Relaxed structures: ScZrW4

Biaxial strain was applied to ScZrW4 in the (111) plane. Positive strain is tensile. The atoms and the rest of the lattice relaxed, so that the only stress is the imposed one.

ScZrW4 (F-43m), relaxed in vdW-DF3-opt2 (Quantum ESPRESSO):
{"group": "F-43m", "cell": {"a": 7.596}, "sites": [["Sc", "4a", 0, 0, 0], ["W", "16e", 0.1252, 0.1252, 0.6252], ["Zr", "4c", 0.25, 0.25, 0.25]]}

ScZrW4 (F-43m), relaxed in r2SCAN+SOC (our DFT code):
{"group": "F-43m", "cell": {"a": 7.615}, "sites": [["Sc", "4a", 0, 0, 0], ["W", "16e", 0.1253, 0.1253, 0.3747], ["Zr", "4d", 0.25, 0.25, 0.75]]}

ScZrW4 (F-43m), relaxed in HSE06 (our DFT code):
{"group": "F-43m", "cell": {"a": 7.602}, "sites": [["Sc", "4a", 0, 0, 0], ["W", "16e", 0.1253, 0.1253, 0.6253], ["Zr", "4c", 0.25, 0.25, 0.25]]}

ScZrW4 (F-43m), -0.75% biaxial strain in the (111) plane, relaxed in r2SCAN (our DFT code):
{"group": "R3m", "cell": {"a": 5.344, "c": 13.275}, "sites": [["Sc", "3a", 0, 0, 0.9999], ["W", "3a", 0, 0, 0.6253], ["W", "9b", 0.167, 0.334, 0.4583], ["Zr", "3a", 0, 0, 0.2499]]}

ScZrW4 (F-43m), -0.75% biaxial strain in the (111) plane, relaxed in PBEsol (our DFT code):
{"group": "R3m", "cell": {"a": 5.309, "c": 13.188}, "sites": [["Sc", "3a", 0, 0, 0.0001], ["W", "3a", 0, 0, 0.3748], ["W", "9b", 0.0005, 0.5003, 0.875], ["Zr", "3a", 0, 0, 0.7501]]}

ScZrW4 (F-43m), -0.75% biaxial strain in the (111) plane, relaxed in vdW-DF3-opt2 (Quantum ESPRESSO):
{"group": "R3m", "cell": {"a": 5.331, "c": 13.245}, "sites": [["Sc", "3a", 0, 0, 0.0001], ["W", "3a", 0, 0, 0.3747], ["W", "9b", 0.0006, 0.5003, 0.875], ["Zr", "3a", 0, 0, 0.7501]]}

ScZrW4 (F-43m), -0.75% biaxial strain in the (111) plane, relaxed in r2SCAN+SOC (our DFT code):
{"group": "R3m", "cell": {"a": 5.344, "c": 13.274}, "sites": [["Sc", "3a", 0, 0, 0.9999], ["W", "3a", 0, 0, 0.6253], ["W", "9b", 0.167, 0.334, 0.4583], ["Zr", "3a", 0, 0, 0.2499]]}

ScZrW4 (F-43m), -0.75% biaxial strain in the (111) plane, relaxed in HSE06 (our DFT code):
{"group": "R3m", "cell": {"a": 5.335, "c": 13.253}, "sites": [["Sc", "3a", 0, 0, 0.0001], ["W", "3a", 0, 0, 0.3746], ["W", "9b", 0.0008, 0.5004, 0.8751], ["Zr", "3a", 0, 0, 0.7501]]}

ScZrW4 (F-43m), -1.5% biaxial strain in the (111) plane, relaxed in r2SCAN (our DFT code):
{"group": "R3m", "cell": {"a": 5.303, "c": 13.363}, "sites": [["Sc", "3a", 0, 0, 0.0001], ["W", "3a", 0, 0, 0.3747], ["W", "9b", 0.0007, 0.5003, 0.875], ["Zr", "3a", 0, 0, 0.7501]]}

ScZrW4 (F-43m), -1.5% biaxial strain in the (111) plane, relaxed in PBEsol (our DFT code):
{"group": "R3m", "cell": {"a": 5.268, "c": 13.277}, "sites": [["Sc", "3a", 0, 0, 0.9999], ["W", "3a", 0, 0, 0.6253], ["W", "9b", 0.1669, 0.3338, 0.4583], ["Zr", "3a", 0, 0, 0.2499]]}

ScZrW4 (F-43m), -1.5% biaxial strain in the (111) plane, relaxed in vdW-DF3-opt2 (Quantum ESPRESSO):
{"group": "R3m", "cell": {"a": 5.291, "c": 13.335}, "sites": [["Sc", "3a", 0, 0, 0.0001], ["W", "3a", 0, 0, 0.3747], ["W", "9b", 0.0005, 0.5003, 0.875], ["Zr", "3a", 0, 0, 0.7501]]}

ScZrW4 (F-43m), -1.5% biaxial strain in the (111) plane, relaxed in r2SCAN+SOC (our DFT code):
{"group": "R3m", "cell": {"a": 5.304, "c": 13.358}, "sites": [["Sc", "3a", 0, 0, 0.0001], ["W", "3a", 0, 0, 0.3747], ["W", "9b", 0.0006, 0.5003, 0.875], ["Zr", "3a", 0, 0, 0.7501]]}

ScZrW4 (F-43m), -1.5% biaxial strain in the (111) plane, relaxed in HSE06 (our DFT code):
{"group": "R3m", "cell": {"a": 5.295, "c": 13.339}, "sites": [["Sc", "3a", 0, 0, 0.9998], ["W", "3a", 0, 0, 0.6254], ["W", "9b", 0.167, 0.3341, 0.4583], ["Zr", "3a", 0, 0, 0.2498]]}

ScZrW4 (F-43m), -2.25% biaxial strain in the (111) plane, relaxed in r2SCAN (our DFT code):
{"group": "R3m", "cell": {"a": 5.263, "c": 13.453}, "sites": [["Sc", "3a", 0, 0, 0.0002], ["W", "3a", 0, 0, 0.3746], ["W", "9b", 0.0006, 0.5003, 0.875], ["Zr", "3a", 0, 0, 0.7502]]}

ScZrW4 (F-43m), -2.25% biaxial strain in the (111) plane, relaxed in PBEsol (our DFT code):
{"group": "R3m", "cell": {"a": 5.228, "c": 13.367}, "sites": [["Sc", "3a", 0, 0, 0.0002], ["W", "3a", 0, 0, 0.3747], ["W", "9b", 0.0005, 0.5002, 0.875], ["Zr", "3a", 0, 0, 0.7502]]}

ScZrW4 (F-43m), -2.25% biaxial strain in the (111) plane, relaxed in vdW-DF3-opt2 (Quantum ESPRESSO):
{"group": "R3m", "cell": {"a": 5.251, "c": 13.426}, "sites": [["Sc", "3a", 0, 0, 0.0002], ["W", "3a", 0, 0, 0.3747], ["W", "9b", 0.0005, 0.5002, 0.875], ["Zr", "3a", 0, 0, 0.7501]]}

ScZrW4 (F-43m), -2.25% biaxial strain in the (111) plane, relaxed in r2SCAN+SOC (our DFT code):
{"group": "R3m", "cell": {"a": 5.264, "c": 13.445}, "sites": [["Sc", "3a", 0, 0, 0.0002], ["W", "3a", 0, 0, 0.3746], ["W", "9b", 0.0006, 0.5003, 0.875], ["Zr", "3a", 0, 0, 0.7502]]}

ScZrW4 (F-43m), -2.25% biaxial strain in the (111) plane, relaxed in HSE06 (our DFT code):
{"group": "R3m", "cell": {"a": 5.254, "c": 13.426}, "sites": [["Sc", "3a", 0, 0, 0.9997], ["W", "3a", 0, 0, 0.6254], ["W", "9b", 0.167, 0.334, 0.4584], ["Zr", "3a", 0, 0, 0.2498]]}

ScZrW4 (F-43m), -2.25% biaxial strain in the (111) plane, other dimensions held, relaxed in r2SCAN (our DFT code):
{"group": "R3m", "cell": {"a": 5.263, "c": 13.189}, "sites": [["Sc", "3a", 0, 0, 0.0002], ["W", "3a", 0, 0, 0.3747], ["W", "9b", 0.0006, 0.5003, 0.875], ["Zr", "3a", 0, 0, 0.7501]]}

ScZrW4 (F-43m), -2.25% biaxial strain in the (111) plane, other dimensions held, relaxed in PBEsol (our DFT code):
{"group": "R3m", "cell": {"a": 5.228, "c": 13.101}, "sites": [["Sc", "3a", 0, 0, 0.0001], ["W", "3a", 0, 0, 0.3748], ["W", "9b", 0.0005, 0.5002, 0.875], ["Zr", "3a", 0, 0, 0.75]]}

ScZrW4 (F-43m), -2.25% biaxial strain in the (111) plane, other dimensions held, relaxed in vdW-DF3-opt2 (Quantum ESPRESSO):
{"group": "R3m", "cell": {"a": 5.251, "c": 13.157}, "sites": [["Sc", "3a", 0, 0, 0.0001], ["W", "3a", 0, 0, 0.3747], ["W", "9b", 0.0005, 0.5002, 0.875], ["Zr", "3a", 0, 0, 0.75]]}

ScZrW4 (F-43m), -2.25% biaxial strain in the (111) plane, other dimensions held, relaxed in r2SCAN+SOC (our DFT code):
{"group": "R3m", "cell": {"a": 5.264, "c": 13.19}, "sites": [["Sc", "3a", 0, 0, 0.0001], ["W", "3a", 0, 0, 0.3747], ["W", "9b", 0.0006, 0.5003, 0.875], ["Zr", "3a", 0, 0, 0.7501]]}

ScZrW4 (F-43m), -2.25% biaxial strain in the (111) plane, other dimensions held, relaxed in HSE06 (our DFT code):
{"group": "R3m", "cell": {"a": 5.254, "c": 13.167}, "sites": [["Sc", "3a", 0, 0, 0.9998], ["W", "3a", 0, 0, 0.6254], ["W", "9b", 0.167, 0.334, 0.4583], ["Zr", "3a", 0, 0, 0.2499]]}
